Relaxed structures: ZrHfCN

One point defect at a time was put into ZrHfCN: C vacancy; Hf-on-Zr antisite; Zr-on-Hf antisite. The perfect cell has 28 atoms. Its lattice was held, and the atoms relaxed.

A neutral C vacancy in ZrHfCN (R3m), 28-atom cell, relaxed in PBE (VASP):
{"group": "R3", "cell": {"a": 8.65, "c": 16.038}, "sites": [["C", "9b", 0.049, 0.8087, 0.7402], ["C", "9b", 0.1419, 0.4266, 0.0728], ["Hf", "3a", 0, 0, 0.8194], ["Hf", "9b", 0.0465, 0.8087, 0.4865], ["Hf", "9b", 0.1335, 0.4195, 0.8243], ["N", "3a", 0, 0, 0.5695], ["N", "9b", 0.0466, 0.8084, 0.2361], ["N", "9b", 0.1405, 0.4274, 0.5691], ["Zr", "3a", 0, 0, 0.3233], ["Zr", "9b", 0.0464, 0.8008, 0.986], ["Zr", "9b", 0.1426, 0.4284, 0.3233]]}

A neutral Zr-on-Hf antisite in ZrHfCN (R3m), 28-atom cell, relaxed in PBE (VASP):
{"group": "R3", "cell": {"a": 8.65, "c": 16.038}, "sites": [["C", "3a", 0, 0, 0.2158], ["C", "9b", 0.0481, 0.8083, 0.882], ["C", "9b", 0.1428, 0.4287, 0.2159], ["Hf", "9b", 0.0477, 0.8096, 0.6299], ["Hf", "9b", 0.1427, 0.4287, 0.9633], ["N", "3a", 0, 0, 0.7124], ["N", "9b", 0.0472, 0.8094, 0.379], ["N", "9b", 0.1403, 0.4253, 0.7132], ["Zr", "3a", 0, 0, 0.4655], ["Zr", "3a", 0, 0, 0.9634], ["Zr", "9b", 0.0476, 0.8096, 0.132], ["Zr", "9b", 0.1428, 0.4286, 0.4656]]}
